Magnetic moments of RbMnV2O7 (P2/c)

The starting structure is that of CsCrV2O7 (P2/c), with Cr replaced by Mn, and Cs replaced by Rb.

Method
VASP relaxed the atoms and the lattice in PBE+U, with PBE PAW potentials (O, V_pv, Mn_pv, Rb_sv), a 520 eV cutoff, Gaussian smearing of 0.05 eV, U = 3.25 eV on V d, U = 3.9 eV on Mn d and 3×5×3 k-points along the computed cell's own vectors. r2SCAN was run once at that geometry, with no U, from the same starting spins. The spins are collinear and spin–orbit coupling is left out, so no moment has an orbital part. An atom's moment is the part within a sphere round it, so the atoms' moments needn't add up to the cell's. In a test, such moments on V to Ni lay typically 0.2 to 0.4 μB from measured ordered moments. In a test, a search of spin orders like the one below ended with antiparallel spins for three in four known antiferromagnets, and with parallel ones for seven in eight ferromagnets.

Computing times, on virtual CPUs of a shared Intel Xeon server
Method | k-points | Work | Runs | Total CPU time
PBE+U (VASP) | 3×5×3 | 1 cell of 22 atoms, relaxed | 3 | 64 min
r2SCAN (VASP) | 3×5×3 | 1 cell of 22 atoms, fixed geometry | 1 | 50 min
A total includes any relaxation, mostly from another method's geometry, and further runs for band edges, spin states, other properties or references, whose cells and meshes can differ.

The PBE+U formation energy is against the pure elements, each relaxed by the same method but with no U on V or Mn. It includes the fitted corrections of Wang et al. (2021) that the Materials Project uses: −0.687 eV for each O, −1.700 eV for each V and −1.668 eV for each Mn. In a test on known compounds, such values lay typically 0.05 eV per atom from measured enthalpies, and over 0.18 in one case of ten. It doesn't show whether the crystal is stable against other compounds.

Structure
The crystal is monoclinic (P2/c). Its 22-atom cell in extended XYZ format, in Å:
22
Lattice="8.4763 0 -0.1273 0 5.0892 0 -1.1953 0 6.8986" pbc="T T T"
O 1.862 0.58 6.053
O 4.822 0.58 4.167
O 5.419 4.509 0.718
O 2.459 4.509 2.604
O 0.203 4.358 4.229
O 6.481 4.358 5.992
O 7.078 0.731 2.542
O 0.8 0.731 0.78
O 6.769 1.678 0.071
O 1.109 1.678 3.251
O 0.512 3.411 6.701
O 6.172 3.411 3.52
O -0.896 1.417 5.174
O -0.299 3.672 1.725
V 0.343 5.043 6.028
V 6.34 5.043 4.193
V 6.938 0.046 0.743
V 0.941 0.046 2.579
Mn 0 2.545 0
Mn -0.598 2.545 3.449
Rb 3.342 3.078 5.11
Rb 3.939 2.011 1.661

Spin moments in μB, in the same order of atoms:
PBE+U: −0.02 −0.02 −0.02 −0.02 0.01 0.01 0.01 0.01 −0.06 −0.06 −0.06 −0.06 −0.04 −0.04 0.11 0.11 0.11 0.11 3.88 3.88 0.00 0.00
r2SCAN: −0.02 −0.02 −0.02 −0.02 0.02 0.02 0.02 0.02 −0.04 −0.04 −0.04 −0.04 −0.01 −0.01 0.13 0.13 0.13 0.13 3.71 3.71 0.00 0.00

Results
Property | Method and value
Net spin moment of the 22-atom cell | PBE+U gives 8.00 μB, r2SCAN gives 8.00 μB
Formation energy | PBE+U gives −2.281 eV/atom
Volume | PBE+U gives 13.49 Å³ per atom

In PBE+U the state given has parallel spins, and a gap at the computed k-points. Its spins started with sizes of 3 μB on V and 5 μB on Mn. The crystal was first relaxed from a start with parallel spins, and one other pattern of signs was then tried at that geometry. The first state is the one given. The other had antiparallel spins that cancel, and lay 5 meV per atom of Mn above it. So small a difference leaves the true order open. The relaxation kept the symmetry of the atoms and their starting spins. Any distortions of under 0.02 Å were then averaged out.